Relaxed structures: InPN2

Sheets with different numbers of (0001) layers were taken from layered InPN2, stacked as in the bulk. Indices refer to the conventional cell of the ordered crystal (P3m1). Each sheet stands free in vacuum, and its atoms and in-plane lattice relaxed.

InPN2 (P3m1), relaxed in PBE+D3(BJ) (Quantum ESPRESSO):
{"group": "P3m1", "cell": {"a": 2.992, "c": 7.182}, "sites": [["In", "1b", "1/3", "2/3", 0.4811], ["N", "1a", 0, 0, 0.2673], ["N", "1b", "1/3", "2/3", 0.9592], ["P", "1a", 0, 0, 0.0524]]}

A sheet of InPN2 (P3m1), 1 layer, relaxed in PBE+D3(BJ) (Quantum ESPRESSO):
4
Lattice="2.9989 0 0 -1.4994 2.5971 0 0 0 16.7065" pbc="T T F"
In 0 0 6.494
N 1.499 0.866 8.008
P 1.499 0.866 9.557
N 0 0 10.213

A sheet of InPN2 (P3m1), 2 layers, relaxed in PBE+D3(BJ) (Quantum ESPRESSO):
8
Lattice="2.995 0 0 -1.4975 2.5937 0 0 0 24.2369" pbc="T T F"
In 0 0 6.661
N 1.498 0.865 8.181
P 1.498 0.865 9.728
N 0 0 10.391
In 0 0 13.841
N 1.498 0.865 15.37
P 1.498 0.865 16.915
N 0 0 17.578

A sheet of InPN2 (P3m1), 3 layers, relaxed in PBE+D3(BJ) (Quantum ESPRESSO):
12
Lattice="2.9941 0 0 -1.497 2.5929 0 0 0 31.7673" pbc="T T F"
In 0 0 6.828
N 1.497 0.864 8.35
P 1.497 0.864 9.897
N 0 0 10.56
In 0 0 14.008
N 1.497 0.864 15.542
P 1.497 0.864 17.086
N 0 0 17.754
In 0 0 21.203
N 1.497 0.864 22.733
P 1.497 0.864 24.278
N 0 0 24.941
